Relaxed structures: GeSn3O8

In GeSn3O8, one O atom in 16 (site 3 of 3) was replaced by N, P or Cl. All runs used one cell of 24 atoms, in which the atoms and the lattice relaxed.

N substituting for O (site 3 of 3) in GeSn3O8 (Immm), 1 in 16, spin-polarized, relaxed in r2SCAN (VASP):
24
Lattice="6.2733 0 0 0 0 -6.64 0 6.6512 0" pbc="T T T"
O 0 0 -5.339
N 3.137 0 -5.254
O 0 3.326 -4.673
O 3.137 3.326 -4.637
Sn 0 0 -3.336
Ge 3.137 0 -3.278
O 1.665 1.254 -3.303
O 4.608 1.254 -3.303
Sn 1.569 3.326 -3.321
Sn 4.704 3.326 -3.321
O 1.665 5.397 -3.303
O 4.608 5.397 -3.303
O 0 3.326 -1.971
O 3.137 3.326 -2.018
O 3.137 0 -1.365
O 0 0 -1.32
Sn 1.55 0 -0.016
Sn 4.723 0 -0.016
O 1.461 2.082 -0.007
O 4.812 2.082 -0.007
Ge 0 3.326 -0.004
Sn 3.137 3.326 -0.013
O 1.461 4.569 -0.007
O 4.812 4.569 -0.007

N substituting for O (site 3 of 3) in GeSn3O8 (Immm), 1 in 16, spin-polarized, relaxed in PBE (VASP):
24
Lattice="6.3429 0 0 0 0 -6.7257 0 6.7496 0" pbc="T T T"
O 0 0 -5.407
N 3.171 0 -5.326
O 0 3.375 -4.724
O 3.171 3.375 -4.691
Sn 0 0 -3.375
O 1.682 1.268 -3.351
O 4.661 1.268 -3.351
Sn 1.587 3.375 -3.364
Sn 4.756 3.375 -3.364
O 1.682 5.482 -3.351
O 4.661 5.482 -3.351
Ge 3.171 0 -3.328
O 0 3.375 -2.006
O 3.171 3.375 -2.049
O 3.171 0 -1.378
O 0 0 -1.328
Sn 1.57 0 -0.008
Sn 4.773 0 -0.008
O 1.479 2.117 -0.008
O 4.864 2.117 -0.008
Ge 0 3.375 -0.003
Sn 3.171 3.375 -0.012
O 1.479 4.632 -0.008
O 4.864 4.632 -0.008

P substituting for O (site 3 of 3) in GeSn3O8 (Immm), 1 in 16, spin-polarized, relaxed in r2SCAN (VASP):
24
Lattice="6.3481 0 0 0 0 -6.8852 0 6.6745 0" pbc="T T T"
O 0 0 -5.557
P 3.174 0 -5.352
O 0 3.337 -4.8
O 3.174 3.337 -4.83
Sn 0 0 -3.518
Sn 1.581 3.337 -3.452
Sn 4.767 3.337 -3.452
O 1.652 1.262 -3.316
O 4.696 1.262 -3.316
O 1.652 5.412 -3.316
O 4.696 5.412 -3.316
Ge 3.174 0 -3.145
O 0 3.337 -2.076
O 3.174 3.337 -2.117
O 0 0 -1.43
O 3.174 0 -1.365
Ge 0 3.337 -0.151
Sn 1.485 0 -0.109
Sn 4.863 0 -0.109
O 1.454 2.108 -0.077
O 4.894 2.108 -0.077
O 1.454 4.566 -0.077
O 4.894 4.566 -0.077
Sn 3.174 3.337 -0.044

P substituting for O (site 3 of 3) in GeSn3O8 (Immm), 1 in 16, spin-polarized, relaxed in PBE (VASP):
24
Lattice="6.4119 0 0 0 0 -7.0201 0 6.7805 0" pbc="T T T"
O 0 0 -5.667
P 3.206 0 -5.449
O 3.206 3.39 -4.922
O 0 3.39 -4.838
Sn 0 0 -3.593
Sn 1.6 3.39 -3.523
Sn 4.812 3.39 -3.523
O 1.674 1.274 -3.394
O 4.738 1.274 -3.394
O 1.674 5.507 -3.394
O 4.738 5.507 -3.394
Ge 3.206 0 -3.189
O 3.206 3.39 -2.165
O 0 3.39 -2.119
O 0 0 -1.448
O 3.206 0 -1.387
Ge 0 3.39 -0.214
Sn 1.499 0 -0.102
Sn 4.913 0 -0.102
O 1.47 2.146 -0.076
O 4.942 2.146 -0.076
O 1.47 4.634 -0.076
O 4.942 4.634 -0.076
Sn 3.206 3.39 -0.042

Cl substituting for O (site 3 of 3) in GeSn3O8 (Immm), 1 in 16, relaxed in r2SCAN (VASP):
24
Lattice="6.3428 0 0 0 0 -7.0194 0 6.6491 0" pbc="T T T"
O 0 0 -5.721
Cl 3.171 0 -5.502
O 3.171 3.325 -4.907
O 0 3.325 -4.796
Sn 0 0 -3.639
Sn 1.599 3.325 -3.502
Sn 4.743 3.325 -3.502
O 1.708 1.232 -3.402
O 4.635 1.232 -3.402
O 1.708 5.417 -3.402
O 4.635 5.417 -3.402
Ge 3.171 0 -3.136
O 0 3.325 -2.086
O 3.171 3.325 -2.12
O 0 0 -1.544
O 3.171 0 -1.32
Sn 1.456 0 -0.185
Sn 4.887 0 -0.185
Ge 0 3.325 -0.203
O 1.462 2.074 -0.049
O 4.881 2.074 -0.049
Sn 3.171 3.325 -0.003
O 1.462 4.575 -0.049
O 4.881 4.575 -0.049

Cl substituting for O (site 3 of 3) in GeSn3O8 (Immm), 1 in 16, relaxed in PBE (VASP):
24
Lattice="6.3946 0 0 0 0 -7.1713 0 6.7474 0" pbc="T T T"
Sn 3.197 3.374 -7.167
O 0 0 -5.846
Cl 3.197 0 -5.63
O 3.197 3.374 -5.009
O 0 3.374 -4.838
Sn 0 0 -3.717
Sn 1.62 3.374 -3.576
Sn 4.775 3.374 -3.576
O 1.725 1.244 -3.475
O 4.669 1.244 -3.475
O 1.725 5.504 -3.475
O 4.669 5.504 -3.475
Ge 3.197 0 -3.187
O 3.197 3.374 -2.173
O 0 3.374 -2.143
O 0 0 -1.568
O 3.197 0 -1.344
Ge 0 3.374 -0.279
Sn 1.466 0 -0.182
Sn 4.928 0 -0.182
O 1.471 2.111 -0.056
O 4.923 2.111 -0.056
O 1.471 4.636 -0.056
O 4.923 4.636 -0.056
